Zr3Cr2C2N3 (I4mm)

The starting structure is that of ZrN (Fm-3m), with 2/5 of the N replaced by C and 2/5 of the Zr replaced by Cr in one ordered arrangement.

r2SCAN: meta-GGA DFT (VASP), gave the structure
PBEsol: plane-wave DFT (VASP), relaxed for itself
PET-OMat-S: machine-learned potential, relaxed for itself

Computing times, on virtual CPUs of a shared Intel Xeon server
Method | k-points | One run
r2SCAN (VASP) | 10×10×10 | not given
PBEsol (VASP) | 10×10×10 | not given
r2SCAN+SOC (VASP) | 10×10×10 | not given
MS1 (VASP) | 10×10×10 | not given
revTPSS (VASP) | 10×10×10 | not given
M06-SX (VASP) | 5×5×5 | not given
HSE06 (VASP) | 5×5×5 | not given
PET-OMat-S | n/a | under 1 s on 1 CPU
PBEsol+DMFT (w2dynamics) | 12×12×12 | 18 min on 8 CPUs
One run is the wall time to compute the 10-atom cell from scratch, at fixed geometry with those k-points, plus any analysis of its bands, orbitals and charges, which differs between methods. DMFT's k-points and times are for primitive cells, which can have fewer atoms, and one run covers its bands and all the iterations of its loop.

r2SCAN tends to overstate a metal's moments. The formation energy's elemental references include diamond-cubic C. The density of states is a broadened average over interpolated bands, and can be 20% or more from the value at the Fermi level itself. The spins were started parallel, and another order may lie lower.

The crystal is tetragonal (I4mm). Its primitive cell in extended XYZ format, in Å:
10
Lattice="0 -3.1916 0 -3.1916 0 0 1.5958 -1.5958 -11.22" pbc="T T T"
C -1.596 -1.596 -11.188
C 0 -3.192 -8.932
N -1.596 -1.596 -2.38
N 0 -3.192 -4.489
N -1.596 -1.596 -6.668
Cr -1.596 -1.596 -4.512
Cr -1.596 -1.596 -8.992
Zr 0 -3.192 -2.304
Zr 0 -3.192 -6.749
Zr 0 -3.192 -11.107

At 0 K, PET-OMat-S finds no imaginary vibration in a supercell of 40 atoms.

Property | r2SCAN | PBEsol | PET-OMat-S
Formation energy (eV/atom) | −1.091 | −0.933 | −0.868
Spin moment per atom (μB) | 0.57 | 0.49 | n/a
Volume per atom (Å³) | 11.43 | 11.01 | 11.36
Bulk modulus (GPa) | n/a | n/a | 211
Density of states at E_F (states/eV per atom) | 0.25 | 0.36 | n/a

It has no band gap in r2SCAN, and the states at the Fermi level are mainly Cr d and Zr d. Dynamical mean-field theory (PBEsol+DMFT in w2dynamics; U = 5.7 eV and J = 0.7 eV on Cr d; a static U of 6 eV on N p) describes the paramagnet at 600 K. Such results depend on U and J, and some true Mott insulators stay metals. The paramagnet is a bad metal, in which d electrons of Cr scatter too strongly to form quasiparticles, so it has no mass enhancement. It has unscreened d moments of up to 3.1 μB. These are doubtful, since the loop parted the Cr sites' d counts by 0.4 electrons, which may be an artefact of its fixed density.